Relaxed structures: MgScNi

Films of MgScNi with (110) faces were cut to different thicknesses. Each has the bulk's composition, and bare surfaces. Indices refer to the conventional cell of the ordered crystal (P4/mmm). The in-plane lattice was held at the bulk's, and all atoms relaxed.

MgScNi (P4/mmm), relaxed in PBEsol:
{"group": "P4/mmm", "cell": {"a": 3.175, "c": 10.292}, "sites": [["Mg", "1a", 0, 0, 0], ["Mg", "1d", 0.5, 0.5, 0.5], ["Ni", "2h", 0.5, 0.5, 0.1516], ["Sc", "2g", 0, 0, 0.2841]]}

The (110) surface of MgScNi (P4/mmm), 4.5 Å film, relaxed in r2SCAN:
12
Lattice="10.3934 0 0 0 4.5127 0 0 0 15.2447" pbc="T T F"
Mg 0 2.256 6.174
Sc 2.874 2.256 6.484
Sc 7.52 2.256 6.484
Mg 5.197 0 6.612
Ni 1.375 0 6.845
Ni 9.019 0 6.845
Ni 1.375 2.256 8.4
Ni 9.019 2.256 8.4
Mg 5.197 2.256 8.633
Sc 2.874 0 8.761
Sc 7.52 0 8.761
Mg 0 0 9.071

The (110) surface of MgScNi (P4/mmm), 4.5 Å film, relaxed in PBEsol:
12
Lattice="10.2918 0 0 0 4.4895 0 0 0 15.2447" pbc="T T F"
Mg 0 2.245 6.15
Sc 2.853 2.245 6.498
Sc 7.439 2.245 6.498
Mg 5.146 0 6.601
Ni 1.364 0 6.853
Ni 8.928 0 6.853
Ni 1.364 2.245 8.392
Ni 8.928 2.245 8.392
Mg 5.146 2.245 8.644
Sc 2.853 0 8.746
Sc 7.439 0 8.746
Mg 0 0 9.095

The (110) surface of MgScNi (P4/mmm), 6.7 Å film, relaxed in r2SCAN:
18
Lattice="10.3934 0 0 0 4.5127 0 0 0 17.4894" pbc="T T F"
Mg 5.197 0 6.444
Sc 2.941 2.256 6.434
Sc 7.453 2.256 6.434
Mg 0 2.256 6.629
Ni 1.592 0 6.754
Ni 8.801 0 6.754
Mg 0 0 8.745
Sc 3.041 0 8.745
Sc 7.353 0 8.745
Ni 1.725 2.256 8.745
Mg 5.197 2.256 8.745
Ni 8.668 2.256 8.745
Ni 1.592 0 10.735
Ni 8.801 0 10.735
Mg 0 2.256 10.86
Mg 5.197 0 11.046
Sc 2.941 2.256 11.055
Sc 7.453 2.256 11.055

The (110) surface of MgScNi (P4/mmm), 6.7 Å film, relaxed in PBEsol:
18
Lattice="10.2918 0 0 0 4.4895 0 0 0 17.4894" pbc="T T F"
Mg 5.146 0 6.426
Sc 2.928 2.245 6.455
Sc 7.364 2.245 6.455
Mg 0 2.245 6.631
Ni 1.604 0 6.766
Ni 8.687 0 6.766
Mg 0 0 8.745
Sc 3.041 0 8.745
Sc 7.25 0 8.745
Ni 1.744 2.245 8.745
Mg 5.146 2.245 8.745
Ni 8.548 2.245 8.745
Ni 1.604 0 10.723
Ni 8.687 0 10.723
Mg 0 2.245 10.858
Sc 2.928 2.245 11.035
Sc 7.364 2.245 11.035
Mg 5.146 0 11.063

The (110) surface of MgScNi (P4/mmm), 9.0 Å film, relaxed in r2SCAN:
24
Lattice="10.3934 0 0 0 4.5127 0 0 0 19.7342" pbc="T T F"
Mg 5.197 0 6.395
Sc 2.91 2.256 6.388
Sc 7.484 2.256 6.388
Mg 0 2.256 6.629
Ni 1.493 0 6.8
Ni 8.901 0 6.8
Mg 5.197 2.256 8.631
Sc 3.016 0 8.715
Sc 7.377 0 8.715
Ni 1.702 2.256 8.666
Ni 8.692 2.256 8.666
Mg 0 0 8.9
Mg 0 2.256 10.834
Sc 3.016 2.256 11.019
Sc 7.377 2.256 11.019
Ni 1.702 0 11.068
Mg 5.197 0 11.103
Ni 8.692 0 11.068
Ni 1.493 2.256 12.934
Ni 8.901 2.256 12.934
Mg 0 0 13.105
Sc 2.91 0 13.346
Sc 7.484 0 13.346
Mg 5.197 2.256 13.34

The (110) surface of MgScNi (P4/mmm), 9.0 Å film, relaxed in PBEsol:
24
Lattice="10.2918 0 0 0 4.4895 0 0 0 19.7342" pbc="T T F"
Mg 5.146 0 6.402
Sc 2.896 2.245 6.412
Sc 7.396 2.245 6.412
Mg 0 2.245 6.623
Ni 1.502 0 6.815
Ni 8.79 0 6.815
Mg 5.146 2.245 8.64
Sc 3.002 0 8.728
Sc 7.29 0 8.728
Ni 1.709 2.245 8.659
Ni 8.583 2.245 8.659
Mg 0 0 8.905
Mg 0 2.245 10.829
Sc 3.002 2.245 11.006
Sc 7.29 2.245 11.006
Ni 1.709 0 11.075
Mg 5.146 0 11.095
Ni 8.583 0 11.075
Ni 1.502 2.245 12.919
Ni 8.79 2.245 12.919
Mg 0 0 13.111
Sc 2.896 0 13.322
Sc 7.396 0 13.322
Mg 5.146 2.245 13.332
